Orthorhombic NiTeSe from first principles

This crystal was derived from PdTeSe (Pmn21) by replacing Pd by Ni.

The geometry is from r2SCAN (our DFT code, 500 eV cutoff) under symmetry constraints. Values from PBEsol (our DFT code) follow a separate relaxation.

Computing times, on virtual CPUs of a shared Intel Xeon server
Method | k-points | One run
r2SCAN (our DFT code) | 9×7×6 | 2.9 min on 1 CPU
PBEsol (our DFT code) | 9×7×6 | 1.8 min on 1 CPU
r2SCAN+SOC (our DFT code) | 9×7×6 | 4 min on 2 CPUs
HSE06 (VASP) | 5×4×3 | not given
PBEsol+DMFT (w2dynamics) | 10×8×6 | not given
One run is the wall time to compute the 6-atom cell from scratch, at fixed geometry with those k-points, plus any analysis of its bands, orbitals and charges, which differs between methods. DMFT's k-points and times are for primitive cells, which can have fewer atoms, and one run covers its bands and all the iterations of its loop.

The properties listed below are for a state with no moment on Ni. The plasma energy is the unscreened one, from the bands' slopes on the Fermi surface, which was sampled on a fine grid of its own, and not on the k-mesh. It is not the plasmon's energy, which is shifted by transitions between bands. Among metals that have been measured, Drude fits to optical data mostly come within 10% of such values for simple and noble metals. They are up to about 40% lower for transition metals and their compounds, and lower still for strongly correlated ones. The mean over directions is a root mean square. The resistivity is only the part that phonons cause in a perfect, ordered crystal, by the Boltzmann equation with harmonic phonons and no thermal expansion. In tests, half of 74 compounds measured 1.1 to 2 times r2SCAN's value, or 1.2 to 2.1 times PBEsol's, in part from their defects. A quarter measured more, carbides often several times as much, and a few about a third less than was computed. The mean over directions is the inverse of the mean conductivity, and is near a polycrystal's value.

The crystal is orthorhombic (Pmn21). Its primitive cell in POSCAR format:
NiTeSe
1.0
3.7908 0 0
0 5.1357 0
0 0 6.2429
Se Ni Te
2 2 2
Direct
0 0.0348 0.6296
0.5 0.9652 0.1296
0 0.2333 0.9997
0.5 0.7667 0.4997
0 0.4646 0.3712
0.5 0.5354 0.8712

Property | r2SCAN | PBEsol
Formation energy (eV/atom) | −0.206 | −0.254
Volume per atom (Å³) | 20.26 | 19.49
Resistivity from phonons at 300 K (mean over directions), in μΩ cm | 35.9 | 36.1
Drude plasma energy (mean over directions), in eV | 3.82 | 3.77

It has no band gap in r2SCAN. The hybrid HISS in our DFT code has no result, as its relaxation didn't settle in 14 steps. The hybrid HSE06 in our DFT code has no result, as its relaxation didn't settle in 14 steps. Dynamical mean-field theory (PBEsol+DMFT in w2dynamics; U = 8.5 eV and J = 0.93 eV on Ni d; a static U of 3 eV on Se p and 2 eV on Te p) describes the paramagnet at 600 K. Such results depend on U and J, and some true Mott insulators stay metals. The paramagnet is a Fermi liquid. It has a mass enhancement of 1.3 and no large unscreened d moment.

At 0 K, r2SCAN finds no imaginary vibration in a supercell of 72 atoms.